Crystal record: Ti4Mo2BN (P-3m1)

This crystal was modelled from Zr4Mo2CN (P-3m1; itself made from Ti4Al2CN by substitution) by replacing C by B, then replacing Zr by Ti.

Structure relaxed by PBE in the program VASP. Relaxed separately: the machine-learned potential PET-OMat-S.

Computing times, on virtual CPUs of a shared server
Method | k-points | One run
PBE (VASP) | 13×13×3 | 2.9 min on 1 CPU
LAK (VASP) | 13×13×3 | 5.9 min on 2 CPUs
PET-OMat-S | n/a | under 1 s on 1 CPU
One run is the wall time to compute the 8-atom cell from scratch, at fixed geometry with those k-points, plus any analysis of its bands, orbitals and charges, which differs between methods.

A machine-learned potential finds that this structure, once disturbed, distorts and gains at least 44 meV per atom. The density of states is a broadened average over interpolated bands, and can be 20% or more from the value at the Fermi level itself.

data_Ti4Mo2BN
_symmetry_space_group_name_H-M 'P-3m1'
_symmetry_Int_Tables_number 164
_cell_length_a 2.957
_cell_length_b 2.957
_cell_length_c 14.403
_cell_angle_alpha 90
_cell_angle_beta 90
_cell_angle_gamma 120
loop_
_atom_site_label
_atom_site_fract_x
_atom_site_fract_y
_atom_site_fract_z
B1 0 0 0
N1 0 0 0.5
Ti1 0.6667 0.3333 0.4164
Ti2 0.6667 0.3333 0.0953
Mo1 0.3333 0.6667 0.2556

At 0 K, PET-OMat-S finds it unstable, with imaginary vibration at the zone centre (down to 72i cm⁻¹).

Method | Formation energy (eV/atom) | Volume per atom (Å³) | Density of states at E_F (states/eV per atom)
PBE | −0.426 | 13.63 | 1.12
PET-OMat-S | −0.441 | 13.65 | n/a

It has no band gap in PBE, and the states at the Fermi level are mainly Ti d and Mo d.